Crystal record: MgTb4Ni (F-43m)

The starting structure is Materials Project mp-1208458.

VASP relaxed the atoms and the lattice in PBE, with PBE PAW potentials (Mg, Ni_pv, Tb_3), a 520 eV cutoff, Gaussian smearing of 0.1 eV and 4×4×4 k-points along the computed cell's own vectors. The spins are collinear and spin–orbit coupling is left out, so no moment has an orbital part. An atom's moment is the part within a sphere round it, so the atoms' moments needn't add up to the cell's.

Computing times, on virtual CPUs of a shared server
Method | k-points | Work | Runs | Total CPU time
PBE (VASP) | 4×4×4 | 1 cell of 24 atoms, relaxed | 4 | 5.6 h
A total includes any relaxation, mostly from another method's geometry, and further runs for band edges, spin states, other properties or references, whose cells and meshes can differ.

The 4f electrons of Tb are frozen in the core, as in Tb³⁺, so no computed moment includes theirs. By Hund's rules the free ion has 9 μB, from spin and orbit together, and a crystal's field can lower that. The PBE formation energy is against the pure elements, each relaxed by the same method, and has no fitted corrections. In a test on known compounds, such values lay typically 0.05 eV per atom from measured enthalpies, and over 0.18 in one case of ten. It doesn't show whether the crystal is stable against other compounds.

The crystal is cubic (F-43m). Its 24-atom cell in POSCAR format:
MgTb4Ni
1.0
0 6.8223 6.8223
6.8223 0 6.8223
6.8223 6.8223 0
Mg Ni Tb
4 4 16
Direct
0.5795 0.5795 0.2615
0.5795 0.2615 0.5795
0.5795 0.5795 0.5795
0.2615 0.5795 0.5795
0.1419 0.1419 0.5744
0.1419 0.5744 0.1419
0.1419 0.1419 0.1419
0.5744 0.1419 0.1419
0.935 0.565 0.935
0.565 0.935 0.565
0.565 0.565 0.935
0.935 0.935 0.565
0.565 0.935 0.935
0.935 0.565 0.565
0.812 0.188 0.812
0.188 0.812 0.188
0.188 0.188 0.812
0.812 0.812 0.188
0.188 0.812 0.812
0.812 0.188 0.188
0.346 0.346 0.962
0.346 0.962 0.346
0.346 0.346 0.346
0.962 0.346 0.346

Spin moments in μB, without the 4f electrons of Tb, in the same order of atoms:
PBE: 0.00 0.00 0.00 0.00 0.00 0.00 0.00 0.00 0.00 0.00 0.00 0.00 0.00 0.00 0.00 0.00 0.00 0.00 0.00 0.00 0.00 0.00 0.00 0.00

Net spin moment of the 24-atom cell, without the 4f electrons of Tb: PBE gives 0.00 μB
Formation energy: PBE gives −0.204 eV/atom
Volume: PBE gives 26.46 Å³ per atom

In PBE the state given has no atom with a moment of 0.1 μB or more, and no gap or one of under 0.1 eV. Its spins started with sizes of 1.5 μB on Ni. The crystal was first relaxed from a start with parallel spins, and two other patterns of signs were then tried at that geometry. Both ended with much the same moments as the first. An order that wasn't tried may lie lower. The relaxation kept the symmetry of the atoms and their starting spins. Any distortions of under 0.02 Å were then averaged out.

The measured lattice constant a is 13.621 Å (Tuncel et al., 2009; one of 2 reports), while PBE gives 13.645 Å.